Hexagonal Na2OsS4 from first principles

This crystal was built from Na2OsO4 (P-62m) by replacing O by S.

The geometry is from PBE (VASP, 520 eV cutoff) under symmetry constraints. Values from the machine-learned potential SevenNet-l3i5 follow a separate relaxation.

Computing times, on virtual CPUs of a shared server
Method | k-points | One run
PBE (VASP) | 3×3×8 | 2.8 min on 6 CPUs
SevenNet-l3i5 | n/a | 1.2 s on 1 CPU
One run is the wall time to compute the 21-atom cell from scratch, at fixed geometry with those k-points, plus any analysis of its bands, orbitals and charges, which differs between methods.

A machine-learned potential finds that this structure, once disturbed, distorts and gains at least 138 meV per atom. The density of states is a broadened average over interpolated bands, and can be 20% or more from the value at the Fermi level itself. The formation energy's elemental references include the S8 molecule.

Formation energy (eV/atom): PBE gives −0.390, SevenNet-l3i5 gives −0.429
Volume per atom (Å³): PBE gives 20.61, SevenNet-l3i5 gives 20.58
Density of states within 0.4 eV of E_F (states/eV per atom): PBE gives 0.67

It has no band gap in PBE, and the states at the Fermi level are mainly S p and Os d.

At 0 K, SevenNet-l3i5 finds it unstable, with imaginary vibration at the zone centre (down to 34i cm⁻¹).

The crystal is hexagonal (P-62m). Its primitive cell in POSCAR format:
Na2OsS4
1.0
5.8989 -10.2172 0
5.8989 10.2172 0
0 0 3.5901
S Na Os
12 6 3
Direct
0.7953 0.7953 0.5
0.2047 0 0.5
0 0.2047 0.5
0.5237 0.5237 0.5
0.4763 0 0.5
0 0.4763 0.5
0.5689 0.7887 0
0.2113 0.7802 0
0.2198 0.4311 0
0.7887 0.5689 0
0.7802 0.2113 0
0.4311 0.2198 0
0 0 0
0.6667 0.3333 0.5
0.3333 0.6667 0.5
0.2776 0.2776 0.5
0.7224 0 0.5
0 0.7224 0.5
0.6423 0.6423 0
0.3577 0 0
0 0.3577 0